Relaxed structures: TaV2

A uniaxial stress strained TaV2 along [001]. Positive strain is tensile. The atoms and the rest of the lattice relaxed, so that the only stress is the imposed one.

TaV2 (Fd-3m), -1.5% uniaxial strain along [001], relaxed in PBE (GPAW):
{"group": "I4_1/amd", "origin": 2, "cell": {"a": 5.081, "c": 7.035}, "sites": [["Ta", "4b", 0, 0.25, 0.375], ["V", "8c", 0, 0, 0]]}

TaV2 (Fd-3m), -0.75% uniaxial strain along [001], relaxed in PBE (GPAW):
{"group": "I4_1/amd", "origin": 2, "cell": {"a": 5.065, "c": 7.088}, "sites": [["Ta", "4b", 0, 0.25, 0.375], ["V", "8c", 0, 0, 0]]}

TaV2 (Fd-3m), +0.75% uniaxial strain along [001], relaxed in PBE (GPAW):
{"group": "I4_1/amd", "origin": 2, "cell": {"a": 5.035, "c": 7.195}, "sites": [["Ta", "4b", 0, 0.25, 0.375], ["V", "8c", 0, 0, 0]]}

TaV2 (Fd-3m), +1.5% uniaxial strain along [001], relaxed in PBE (GPAW):
{"group": "I4_1/amd", "origin": 2, "cell": {"a": 5.021, "c": 7.249}, "sites": [["Ta", "4b", 0, 0.25, 0.375], ["V", "8c", 0, 0, 0]]}

TaV2 (Fd-3m), +1.5% uniaxial strain along [001], other dimensions held, relaxed in PBE (GPAW):
{"group": "I4_1/amd", "origin": 2, "cell": {"a": 5.05, "c": 7.249}, "sites": [["Ta", "4b", 0, 0.25, 0.375], ["V", "8c", 0, 0, 0]]}
